Relaxed structures: CuInAl4O8

One point defect at a time was put into CuInAl4O8: O vacancy (next to 3 Al and 1 Cu); Al vacancy; F interstitial. The perfect cell has 28 atoms. Its lattice was held, and the atoms relaxed.

CuInAl4O8 (F-43m), relaxed in r2SCAN+D4:
{"group": "F-43m", "cell": {"a": 8.198}, "sites": [["Al", "16e", 0.1284, 0.1284, 0.8716], ["Cu", "4b", 0, 0, 0.5], ["In", "4c", 0.25, 0.25, 0.25], ["O", "16e", 0.107, 0.107, 0.107], ["O", "16e", 0.1415, 0.1415, 0.6415]]}

A neutral O vacancy (next to 3 Al and 1 Cu) in CuInAl4O8 (F-43m), 28-atom cell, relaxed in r2SCAN:
27
Lattice="4.1087 0 -4.1087 4.1087 0 4.1087 0 -8.2173 0" pbc="T T T"
O 3.284 -0.869 -3.158
Al 3.085 -7.143 -3.034
O 2.958 -7.032 -1.151
Al 3.024 -5.146 -1.084
Al 5.152 -3.111 -1.05
O 5.36 -1.236 -1.096
Al 1.075 -7.143 -1.023
O 4.953 -5.025 -0.889
O 3.216 -3.226 -0.892
O 0.951 -0.869 -0.824
Cu 4.115 -0.028 0.006
O 3.22 -5.025 0.844
O 0.923 -7.34 0.923
O 4.974 -3.268 0.865
Al 3.059 -3.111 1.043
Al 5.16 -5.19 1.051
O 7.059 -5.237 1.114
Al 1.109 -1.075 1.109
O 5.29 -7.072 1.181
O 1.191 -2.985 1.191
O 3.013 -1.236 1.251
In 6.13 -2.065 2.022
In 2.095 -6.155 2.095
O 5.223 -5.237 2.951
Al 3.13 -1.089 3.13
O 3.259 -7.361 3.259
Cu 3.651 -3.712 3.651

A neutral O vacancy (next to 3 Al and 1 Cu) in CuInAl4O8 (F-43m), 28-atom cell, relaxed in PBEsol:
27
Lattice="4.1133 0 -4.1133 4.1133 0 4.1133 0 -8.2266 0" pbc="T T T"
O 3.288 -0.87 -3.162
Al 3.089 -7.152 -3.037
O 2.967 -7.046 -1.147
Al 3.026 -5.151 -1.087
Al 5.16 -3.113 -1.052
O 5.361 -1.23 -1.094
Al 1.076 -7.152 -1.025
O 4.958 -5.031 -0.891
O 3.221 -3.229 -0.892
O 0.951 -0.87 -0.825
Cu 4.124 -0.032 0.011
O 3.222 -5.031 0.845
O 0.924 -7.346 0.924
O 4.98 -3.27 0.867
Al 3.062 -3.113 1.047
Al 5.165 -5.196 1.051
O 7.07 -5.238 1.109
Al 1.11 -1.075 1.11
O 5.292 -7.084 1.179
O 1.188 -2.989 1.188
O 3.02 -1.23 1.248
In 6.139 -2.067 2.026
In 2.1 -6.163 2.1
O 5.222 -5.238 2.956
Al 3.134 -1.093 3.134
O 3.263 -7.37 3.263
Cu 3.655 -3.727 3.655

A neutral O vacancy (next to 3 Al and 1 Cu) in CuInAl4O8 (F-43m), 28-atom cell, relaxed in r2SCAN+D4:
27
Lattice="4.0992 0 -4.0992 4.0992 0 4.0992 0 -8.1985 0" pbc="T T T"
O 3.277 -0.867 -3.15
Al 3.079 -7.127 -3.027
O 2.952 -7.015 -1.147
Al 3.017 -5.133 -1.082
O 5.347 -1.233 -1.093
Al 1.072 -7.127 -1.02
Al 5.141 -3.105 -1.048
O 4.942 -5.013 -0.887
O 3.209 -3.218 -0.89
O 0.949 -0.867 -0.822
Cu 4.105 -0.028 0.005
O 3.212 -5.013 0.842
O 0.921 -7.323 0.921
O 4.963 -3.261 0.864
Al 5.147 -5.177 1.048
Al 3.051 -3.105 1.042
O 7.045 -5.223 1.11
Al 1.106 -1.073 1.106
O 5.277 -7.056 1.178
O 1.185 -2.981 1.185
O 3.006 -1.233 1.248
In 6.116 -2.06 2.017
In 2.091 -6.141 2.091
O 5.209 -5.223 2.946
Al 3.123 -1.09 3.123
O 3.251 -7.344 3.251
Cu 3.646 -3.702 3.646

A neutral Al vacancy in CuInAl4O8 (F-43m), 28-atom cell, spin-polarized, relaxed in r2SCAN:
27
Lattice="4.1087 0 -4.1087 4.1087 0 4.1087 0 -8.2173 0" pbc="T T T"
O 3.171 -0.923 -3.171
O 4.93 -7.412 -3.056
Al 3.093 -7.191 -3.093
O 2.983 -5.197 -2.983
O 5.263 -3.012 -2.941
In 2.005 -2.067 -2.005
O 3.15 -6.993 -1.165
O 1.234 -4.931 -1.234
O 7.05 -3.012 -1.154
O 5.239 -1.2 -1.13
Al 3.067 -5.143 -1.049
Al 5.148 -3.08 -1.04
O 5.011 -4.955 -0.902
O 3.255 -3.205 -0.874
O 7.165 -7.412 -0.822
O 0.782 -1.14 -0.782
Cu 4.12 -8.132 -0.011
Cu 0.036 -4.185 -0.036
O 3.223 -4.987 0.886
O 4.983 -3.205 0.854
O 5.274 -6.993 0.959
Al 5.158 -5.143 1.042
Al 3.069 -3.073 1.039
Al 1.017 -1.005 1.016
O 2.976 -1.168 1.133
In 2.059 -6.218 2.049
Al 3.093 -1.005 3.092

A neutral Al vacancy in CuInAl4O8 (F-43m), 28-atom cell, spin-polarized, relaxed in PBEsol:
27
Lattice="4.1133 0 -4.1133 4.1133 0 4.1133 0 -8.2266 0" pbc="T T T"
O 3.178 -0.923 -3.178
O 4.942 -7.416 -3.076
Al 3.098 -7.198 -3.098
Al 5.132 -1.009 -3.09
O 2.994 -5.202 -2.994
O 5.27 -3.01 -2.948
In 6.165 -6.228 -2.052
In 2.008 -2.061 -2.008
O 3.165 -7.001 -1.178
O 1.225 -4.973 -1.225
O 7.061 -3.01 -1.156
O 5.247 -1.202 -1.134
Al 3.07 -5.157 -1.042
Al 5.155 -3.078 -1.042
Al 7.203 -1.009 -1.018
O 5.014 -4.958 -0.901
O 3.252 -3.214 -0.875
O 7.19 -7.416 -0.829
O 0.784 -1.132 -0.784
Cu 4.099 -8.145 0.014
Cu 0.037 -4.157 -0.037
O 5.292 -7.001 0.948
O 3.221 -4.999 0.892
O 4.989 -3.214 0.862
Al 5.156 -5.157 1.043
Al 3.072 -3.079 1.042
O 2.985 -1.163 1.128

A neutral Al vacancy in CuInAl4O8 (F-43m), 28-atom cell, spin-polarized, relaxed in r2SCAN+D4:
27
Lattice="4.0992 0 -4.0992 4.0992 0 4.0992 0 -8.1985 0" pbc="T T T"
O 3.165 -0.921 -3.165
O 4.92 -7.393 -3.052
Al 3.086 -7.175 -3.086
O 2.975 -5.185 -2.975
O 5.249 -3.006 -2.936
In 2.002 -2.061 -2.002
O 3.14 -6.98 -1.161
O 1.23 -4.922 -1.23
O 7.035 -3.006 -1.15
O 5.226 -1.196 -1.127
Al 3.06 -5.132 -1.046
Al 5.137 -3.073 -1.037
O 4.999 -4.945 -0.9
O 3.247 -3.198 -0.873
O 7.152 -7.393 -0.821
O 0.782 -1.133 -0.782
Cu 4.108 -8.115 -0.009
Cu 0.034 -4.177 -0.034
O 3.215 -4.975 0.884
O 4.972 -3.198 0.852
O 5.26 -6.98 0.959
Al 5.145 -5.132 1.04
Al 3.063 -3.067 1.037
Al 1.015 -1.002 1.013
O 2.97 -1.165 1.129
In 2.056 -6.203 2.044
Al 3.087 -1.002 3.085

A neutral F interstitial in CuInAl4O8 (F-43m), 28-atom cell, spin-polarized, relaxed in r2SCAN:
29
Lattice="4.1087 0 -4.1087 4.1087 0 4.1087 0 -8.2173 0" pbc="T T T"
O 3.191 -0.898 -3.171
O 4.881 -7.269 -3.116
Al 5.147 -0.98 -3.015
O 5.27 -2.945 -2.923
In 6.082 -6.092 -1.987
O 2.823 -7.033 -1.123
F 6.523 -4.122 -1.062
Al 4.947 -3.159 -1.111
O 5.363 -1.287 -1.108
Al 2.859 -5.149 -1.046
O 4.635 -5.165 -0.912
O 3.082 -3.171 -0.923
O 7.262 -7.296 -0.839
O 0.963 -0.649 -0.773
Cu 4.088 -0.007 -0.084
Cu 8.075 -3.917 0.082
O 4.991 -3.298 0.701
O 3.091 -4.952 0.86
Al 5.021 -5.189 0.983
Al 7.091 -7.153 1.116
Al 3.102 -3.005 1.054
O 2.897 -1.078 1.131
O 5.19 -7.053 1.16
O 6.964 -5.241 1.155
In 5.9 -2.012 2.049
O 3.877 -2.578 2.74
O 5.115 -5.234 2.928
Al 5.083 -7.085 3.103
Al 3.129 -0.968 3.074

A neutral F interstitial in CuInAl4O8 (F-43m), 28-atom cell, spin-polarized, relaxed in PBEsol:
29
Lattice="4.1133 0 -4.1133 4.1133 0 4.1133 0 -8.2266 0" pbc="T T T"
O 3.192 -0.894 -3.174
O 4.888 -7.278 -3.126
Al 5.152 -0.982 -3.018
O 5.277 -2.936 -2.927
In 6.086 -6.1 -1.991
O 2.834 -7.05 -1.12
Al 2.858 -5.152 -1.051
F 6.532 -4.121 -1.071
Al 4.949 -3.159 -1.115
O 5.356 -1.273 -1.103
O 4.64 -5.169 -0.915
O 3.08 -3.177 -0.92
O 7.27 -7.303 -0.843
O 0.966 -0.652 -0.774
Cu 4.091 0.001 -0.071
Cu 8.101 -3.932 0.09
O 4.994 -3.301 0.702
O 3.093 -4.964 0.857
Al 5.029 -5.195 0.98
Al 7.099 -7.163 1.115
Al 3.103 -3.014 1.066
O 2.909 -1.074 1.134
O 5.192 -7.07 1.153
O 6.971 -5.251 1.152
In 5.91 -2.019 2.05
O 3.888 -2.584 2.748
O 5.116 -5.241 2.927
Al 5.087 -7.093 3.107
Al 3.132 -0.97 3.08

A neutral F interstitial in CuInAl4O8 (F-43m), 28-atom cell, spin-polarized, relaxed in r2SCAN+D4:
29
Lattice="4.0992 0 -4.0992 4.0992 0 4.0992 0 -8.1985 0" pbc="T T T"
O 3.185 -0.896 -3.163
O 4.869 -7.252 -3.109
Al 5.135 -0.978 -3.008
O 5.259 -2.939 -2.918
In 6.068 -6.08 -1.983
O 2.816 -7.017 -1.118
F 6.51 -4.116 -1.059
Al 4.936 -3.153 -1.109
O 5.35 -1.285 -1.104
Al 2.851 -5.135 -1.043
O 4.623 -5.152 -0.912
O 3.074 -3.163 -0.922
O 7.245 -7.28 -0.836
O 0.962 -0.648 -0.771
Cu 4.082 -0.008 -0.087
Cu 8.056 -3.908 0.084
O 4.981 -3.291 0.699
O 3.083 -4.941 0.857
Al 5.008 -5.177 0.98
Al 7.074 -7.137 1.114
Al 3.095 -2.997 1.05
O 2.892 -1.074 1.129
O 5.176 -7.037 1.158
O 6.948 -5.228 1.152
In 5.887 -2.006 2.042
O 3.869 -2.574 2.736
O 5.1 -5.22 2.922
Al 5.07 -7.068 3.097
Al 3.123 -0.966 3.067
